Magnetic moments of CsMnHfF7 (Cmcm)

The starting structure is that of RbCdZrF7 (Cmcm), with Cd replaced by Mn, Zr replaced by Hf, and Rb replaced by Cs.

Method
VASP relaxed the atoms and the lattice in PBE+U, with PBE PAW potentials (F, Mn_pv, Cs_sv, Hf_pv), a 520 eV cutoff, Gaussian smearing of 0.05 eV, U = 3.9 eV on Mn d and 4×4×3 k-points along the computed cell's own vectors. r2SCAN was run once at that geometry, with no U, from the same starting spins. The spins are collinear and spin–orbit coupling is left out, so no moment has an orbital part. An atom's moment is the part within a sphere round it, so the atoms' moments needn't add up to the cell's. In a test, such moments on V to Ni lay typically 0.2 to 0.4 μB from measured ordered moments. In a test, a search of spin orders like the one below ended with antiparallel spins for three in four known antiferromagnets, and with parallel ones for seven in eight ferromagnets.

Computing times, on virtual CPUs of a shared server
Method | k-points | Work | Runs | Total CPU time
PBE+U (VASP) | 4×4×3 | 1 cell of 20 atoms, relaxed | 3 | 74 min
r2SCAN (VASP) | 4×4×3 | 1 cell of 20 atoms, fixed geometry | 1 | 65 min
A total includes any relaxation, mostly from another method's geometry, and further runs for band edges, spin states, other properties or references, whose cells and meshes can differ.

The PBE+U formation energy is against the pure elements, each relaxed by the same method but with no U on Mn. It includes the fitted corrections of Wang et al. (2021) that the Materials Project uses: −0.462 eV for each F and −1.668 eV for each Mn. In a test on known compounds, such values lay typically 0.05 eV per atom from measured enthalpies, and over 0.18 in one case of ten. It doesn't show whether the crystal is stable against other compounds.

Structure
The crystal is orthorhombic (Cmcm). Its 20-atom cell in fractional coordinates:
a, b, c = 6.639, 6.639, 8.456 Å; α, β, γ = 90°, 90°, 119.26°
F 0.8065 0.1935 0.01
F 0.1543 0.4428 0.25
F 0.5572 0.8457 0.25
F 0.5221 0.8419 0.75
F 0.1581 0.4779 0.75
F 0.8065 0.1935 0.49
F 0.4428 0.1543 0.75
F 0.8419 0.5221 0.25
F 0.4779 0.1581 0.25
F 0.9913 0.0087 0.25
F 0.1935 0.8065 0.51
F 0.1935 0.8065 0.99
F 0.0087 0.9913 0.75
F 0.8457 0.5572 0.75
Mn 0.8115 0.1885 0.75
Mn 0.1885 0.8115 0.25
Cs 0.5 0.5 0.5
Cs 0.5 0.5 0
Hf 0.8114 0.1886 0.25
Hf 0.1886 0.8114 0.75

Spin moments in μB, in the same order of atoms:
PBE+U: 0.01 0.01 0.01 0.01 0.01 0.01 0.01 0.01 0.01 0.01 0.01 0.01 0.01 0.01 4.70 4.70 0.00 0.00 0.02 0.02
r2SCAN: 0.02 0.01 0.01 0.02 0.02 0.02 0.01 0.02 0.02 0.02 0.02 0.02 0.02 0.01 4.65 4.65 0.00 0.00 0.02 0.02

Results
Property | Method and value
Net spin moment of the 20-atom cell | PBE+U gives 10.00 μB, r2SCAN gives 10.00 μB
Formation energy | PBE+U gives −3.655 eV/atom
Volume | PBE+U gives 16.26 Å³ per atom

In PBE+U the state given has parallel spins, and a gap at the computed k-points. Its spins started with sizes of 5 μB on Mn. The crystal was first relaxed from a start with parallel spins, and one other pattern of signs was then tried at that geometry. The first state is the one given. The other had antiparallel spins that cancel, and lay within 1 meV per atom of Mn of it, above or below. So small a difference leaves the true order open. The relaxation kept the symmetry of the atoms and their starting spins. Any distortions of under 0.02 Å were then averaged out.